Relaxed structures: ZrPtSe2Te2

One point defect at a time was put into ZrPtSe2Te2: Se-on-Te antisite; Pt vacancy; Te interstitial. The perfect cell has 24 atoms. Its lattice was held, and the atoms relaxed.

A neutral Se-on-Te antisite in ZrPtSe2Te2 (P-3m1), 24-atom cell, relaxed in r2SCAN+rVV10:
{"group": "P3m1", "cell": {"a": 7.781, "c": 12.068}, "sites": [["Pt", "1b", "1/3", "2/3", 0.0011], ["Pt", "3d", 0.3292, 0.1646, 0.002], ["Se", "1a", 0, 0, 0.1072], ["Se", "1a", 0, 0, 0.6263], ["Se", "1c", "2/3", "1/3", 0.3723], ["Se", "3d", 0.1666, 0.3331, 0.3721], ["Se", "3d", 0.5, 0.0001, 0.626], ["Te", "1c", "2/3", "1/3", 0.8899], ["Te", "3d", 0.001, 0.5005, 0.1207], ["Te", "3d", 0.1671, 0.3341, 0.8817], ["Zr", "1b", "1/3", "2/3", 0.499], ["Zr", "3d", 0.3331, 0.1665, 0.499]]}

A neutral Se-on-Te antisite in ZrPtSe2Te2 (P-3m1), 24-atom cell, relaxed in rVV10:
{"group": "P3m1", "cell": {"a": 7.901, "c": 11.962}, "sites": [["Pt", "1b", "1/3", "2/3", 0.0011], ["Pt", "3d", 0.3292, 0.1646, 0.002], ["Se", "1a", 0, 0, 0.1112], ["Se", "1a", 0, 0, 0.6293], ["Se", "1c", "2/3", "1/3", 0.3694], ["Se", "3d", 0.1665, 0.333, 0.3691], ["Se", "3d", 0.5, 0.0001, 0.629], ["Te", "1c", "2/3", "1/3", 0.8855], ["Te", "3d", 0.0009, 0.5005, 0.1249], ["Te", "3d", 0.167, 0.3341, 0.8775], ["Zr", "1b", "1/3", "2/3", 0.499], ["Zr", "3d", 0.333, 0.1665, 0.499]]}

A neutral Pt vacancy in ZrPtSe2Te2 (P-3m1), 24-atom cell, relaxed in r2SCAN+rVV10:
23
Lattice="7.7807 0 0 -3.8903 6.7383 0 0 0 12.0683" pbc="T T T"
Pt 5.795 3.407 0.006
Pt 1.895 3.015 0.081
Te 2.446 5.502 0.97
Te -1.764 5.67 1.352
Te 3.996 2.072 1.452
Te -0.141 2.386 1.642
Se 1.869 1.231 4.517
Se 5.766 1.223 4.534
Se -0.074 4.603 4.533
Se 3.823 4.596 4.501
Zr 3.808 0.111 6.05
Zr 7.711 0.099 6.051
Zr 1.872 3.487 6.057
Zr 5.76 3.481 6.054
Se -0.07 2.344 7.572
Se 3.815 2.356 7.579
Se -2.021 5.716 7.605
Se 1.875 5.727 7.589
Te 5.783 1.286 10.46
Te 0.075 4.301 10.638
Te 3.722 4.351 10.734
Te 1.768 0.623 11.122
Pt 0.308 6.588 12.013

A neutral Pt vacancy in ZrPtSe2Te2 (P-3m1), 24-atom cell, relaxed in rVV10:
23
Lattice="7.901 0 0 -3.9505 6.8424 0 0 0 11.962" pbc="T T T"
Pt 5.889 3.457 0.013
Pt 1.918 3.082 0.072
Te 2.477 5.613 1.024
Te -1.818 5.773 1.384
Te 4.038 2.124 1.495
Te -0.138 2.368 1.646
Se 1.901 1.245 4.443
Se -0.071 4.662 4.449
Se 3.884 4.66 4.426
Se 5.86 1.234 4.459
Zr 3.867 0.104 5.99
Zr 7.837 0.089 5.997
Zr 1.909 3.536 6.005
Zr 5.852 3.528 5.998
Se -0.066 2.374 7.536
Se 3.881 2.382 7.548
Se -2.046 5.799 7.569
Se 1.905 5.809 7.551
Te 5.904 1.284 10.349
Te 0.069 4.395 10.495
Te 3.786 4.449 10.607
Te 1.776 0.648 10.967
Pt 0.299 6.709 11.918

A neutral Te interstitial in ZrPtSe2Te2 (P-3m1), 24-atom cell, relaxed in r2SCAN+rVV10:
{"group": "P3m1", "cell": {"a": 7.781, "c": 12.068}, "sites": [["Pt", "1b", "1/3", "2/3", 0.9806], ["Pt", "3d", 0.3281, 0.1641, 0.9775], ["Se", "1a", 0, 0, 0.6518], ["Se", "1c", "2/3", "1/3", 0.3937], ["Se", "3d", 0.0127, 0.5064, 0.6414], ["Se", "3d", 0.149, 0.298, 0.3948], ["Te", "1a", 0, 0, 0.1003], ["Te", "1b", "1/3", "2/3", 0.2642], ["Te", "1c", "2/3", "1/3", 0.8647], ["Te", "3d", 0.168, 0.3359, 0.8614], ["Te", "3d", 0.5047, 0.0094, 0.0983], ["Zr", "1b", "1/3", "2/3", 0.5013], ["Zr", "3d", 0.3373, 0.1687, 0.5233]]}

A neutral Te interstitial in ZrPtSe2Te2 (P-3m1), 24-atom cell, relaxed in rVV10:
{"group": "P3m1", "cell": {"a": 7.901, "c": 11.962}, "sites": [["Pt", "1b", "1/3", "2/3", 0.9812], ["Pt", "3d", 0.3276, 0.1638, 0.9789], ["Se", "1a", 0, 0, 0.6511], ["Se", "1c", "2/3", "1/3", 0.3877], ["Se", "3d", 0.0101, 0.505, 0.6431], ["Se", "3d", 0.1474, 0.2949, 0.3905], ["Te", "1a", 0, 0, 0.1073], ["Te", "1b", "1/3", "2/3", 0.2662], ["Te", "1c", "2/3", "1/3", 0.8622], ["Te", "3d", 0.1674, 0.3349, 0.8591], ["Te", "3d", 0.5062, 0.0125, 0.1035], ["Zr", "1b", "1/3", "2/3", 0.5052], ["Zr", "3d", 0.3386, 0.1693, 0.5201]]}
